Trigonal Y2S2Se from first principles

This crystal was modelled from Bi2S2Se (R-3m) by replacing Bi by Y.

How was it computed?
VASP relaxed the cell in rev-vdW-DF2, with PBE PAW potentials (S, Se, Y_sv), a 450 eV cutoff, Gaussian smearing of 0.02 eV. That geometry also served for the hybrid HSE06+D3(BJ) (VASP). A copy was also relaxed with r2SCAN+D3(BJ) (VASP).

Computing times, on virtual CPUs of a shared AMD EPYC server
Method | k-points | One run
rev-vdW-DF2 (VASP) | 8×8×8 | 2.5 min on 1 CPU
r2SCAN+D3(BJ) (VASP) | 8×8×8 | 3 min on 2 CPUs
rMS-RPBEl (VASP) | 8×8×8 | 3.9 min on 1 CPU
CAM-B3LYP (VASP) | 4×4×4 | 4.4 min on 12 CPUs
HSE06+D3(BJ) (VASP) | 4×4×4 | 9 min on 12 CPUs
One run is the wall time to compute the 5-atom cell from scratch, at fixed geometry with those k-points, plus any analysis of its bands, orbitals and charges, which differs between methods.

The formation energy's elemental references include the S8 molecule.

What does the calculation predict?
Property | rev-vdW-DF2 | HSE06+D3(BJ) | r2SCAN+D3(BJ)
Band gap (eV) | 2.25 | 3.16 | 2.74
Formation energy (eV/atom) | −2.087 | n/a | −2.322
Volume per atom (Å³) | 26.20 | n/a | 26.35
Bulk modulus (GPa) | 33 | n/a | 34
Harmonic-mean electron mass (m_e) | 0.793 | n/a | 0.856
Harmonic-mean hole mass (m_e) | 1.06 | n/a | 1.10

In rev-vdW-DF2 the gap is indirect; the valence edge is mainly S p and Se p; the conduction edge is mainly Y d. CAM-B3LYP typically makes a semiconductor's gap 2.5 eV too wide. The hybrid CAM-B3LYP in the program VASP disagrees on the band gap, giving 6.02 eV.

What is known of its stability?
At 0 K, rev-vdW-DF2 finds no imaginary vibration at the zone centre.

Where are the atoms?
data_Y2S2Se
_symmetry_space_group_name_H-M 'R-3m'
_symmetry_Int_Tables_number 166
_cell_length_a 4.046
_cell_length_b 4.046
_cell_length_c 27.715
_cell_angle_alpha 90
_cell_angle_beta 90
_cell_angle_gamma 120
loop_
_atom_site_label
_atom_site_fract_x
_atom_site_fract_y
_atom_site_fract_z
S1 0 0 0.2218
Se1 0 0 0
Y1 0 0 0.4016